Relaxed structures: SrPd2

In SrPd2, every Pd atom was replaced by Cu or Au. Each began in the structure of SrPd2, and the atoms and the lattice relaxed within its symmetry.

SrPd2 (Fd-3m), relaxed in optB86b-vdW (VASP):
{"group": "Fd-3m", "origin": 2, "cell": {"a": 7.839}, "sites": [["Pd", "16d", 0, 0, 0.5], ["Sr", "8a", 0.125, 0.125, 0.125]]}

SrPd2 (Fd-3m), relaxed in MS-PBEl (VASP):
{"group": "Fd-3m", "origin": 2, "cell": {"a": 7.878}, "sites": [["Pd", "16d", 0, 0, 0.5], ["Sr", "8a", 0.125, 0.125, 0.125]]}

SrPd2 (Fd-3m), relaxed in revTPSS (VASP):
{"group": "Fd-3m", "origin": 2, "cell": {"a": 7.811}, "sites": [["Pd", "16d", 0, 0, 0.5], ["Sr", "8a", 0.125, 0.125, 0.125]]}

SrCu2 (Fd-3m), unstable to distortion according to a learned potential, relaxed in optB86b-vdW (VASP):
{"group": "Fd-3m", "origin": 2, "cell": {"a": 7.733}, "sites": [["Cu", "16d", 0, 0, 0.5], ["Sr", "8a", 0.125, 0.125, 0.125]]}

SrCu2 (Fd-3m), unstable to distortion according to a learned potential, relaxed in MS-PBEl (VASP):
{"group": "Fd-3m", "origin": 2, "cell": {"a": 7.789}, "sites": [["Cu", "16d", 0, 0, 0.5], ["Sr", "8a", 0.125, 0.125, 0.125]]}

SrCu2 (Fd-3m), unstable to distortion according to a learned potential, relaxed in revTPSS (VASP):
{"group": "Fd-3m", "origin": 2, "cell": {"a": 7.68}, "sites": [["Cu", "16d", 0, 0, 0.5], ["Sr", "8a", 0.125, 0.125, 0.125]]}

SrCu2 (Fd-3m), unstable to distortion according to a learned potential, relaxed in LDA (SIESTA):
{"group": "Fd-3m", "origin": 2, "cell": {"a": 7.512}, "sites": [["Cu", "16d", 0, 0, 0.5], ["Sr", "8a", 0.125, 0.125, 0.125]]}

SrAu2 (Fd-3m), unstable to distortion according to a learned potential, relaxed in optB86b-vdW (VASP):
{"group": "Fd-3m", "origin": 2, "cell": {"a": 8.177}, "sites": [["Au", "16d", 0, 0, 0.5], ["Sr", "8a", 0.125, 0.125, 0.125]]}

SrAu2 (Fd-3m), unstable to distortion according to a learned potential, relaxed in MS-PBEl (VASP):
{"group": "Fd-3m", "origin": 2, "cell": {"a": 8.174}, "sites": [["Au", "16d", 0, 0, 0.5], ["Sr", "8a", 0.125, 0.125, 0.125]]}

SrAu2 (Fd-3m), unstable to distortion according to a learned potential, relaxed in revTPSS (VASP):
{"group": "Fd-3m", "origin": 2, "cell": {"a": 8.139}, "sites": [["Au", "16d", 0, 0, 0.5], ["Sr", "8a", 0.125, 0.125, 0.125]]}

SrAu2 (Fd-3m), unstable to distortion according to a learned potential, relaxed in LDA (SIESTA):
{"group": "Fd-3m", "origin": 2, "cell": {"a": 8.05}, "sites": [["Au", "16d", 0, 0, 0.5], ["Sr", "8a", 0.125, 0.125, 0.125]]}

SrAu2 (Fd-3m), held on the lattice of SrPd2, relaxed in r2SCAN (our DFT code):
{"group": "Fd-3m", "origin": 2, "cell": {"a": 7.857}, "sites": [["Au", "16d", 0, 0, 0.5], ["Sr", "8a", 0.125, 0.125, 0.125]]}

SrAu2 (Fd-3m), held on the lattice of SrPd2, relaxed in PBEsol (our DFT code):
{"group": "Fd-3m", "origin": 2, "cell": {"a": 7.776}, "sites": [["Au", "16d", 0, 0, 0.5], ["Sr", "8a", 0.125, 0.125, 0.125]]}

SrAu2 (Fd-3m), held on the lattice of SrPd2, relaxed in optB86b-vdW (VASP):
{"group": "Fd-3m", "origin": 2, "cell": {"a": 7.839}, "sites": [["Au", "16d", 0, 0, 0.5], ["Sr", "8a", 0.125, 0.125, 0.125]]}

SrAu2 (Fd-3m), held on the lattice of SrPd2, relaxed in MS-PBEl (VASP):
{"group": "Fd-3m", "origin": 2, "cell": {"a": 7.878}, "sites": [["Au", "16d", 0, 0, 0.5], ["Sr", "8a", 0.125, 0.125, 0.125]]}

SrAu2 (Fd-3m), held on the lattice of SrPd2, relaxed in revTPSS (VASP):
{"group": "Fd-3m", "origin": 2, "cell": {"a": 7.811}, "sites": [["Au", "16d", 0, 0, 0.5], ["Sr", "8a", 0.125, 0.125, 0.125]]}

SrAu2 (Fd-3m), held on the lattice of SrPd2, relaxed in LDA (SIESTA):
{"group": "Fd-3m", "origin": 2, "cell": {"a": 7.689}, "sites": [["Au", "16d", 0, 0, 0.5], ["Sr", "8a", 0.125, 0.125, 0.125]]}
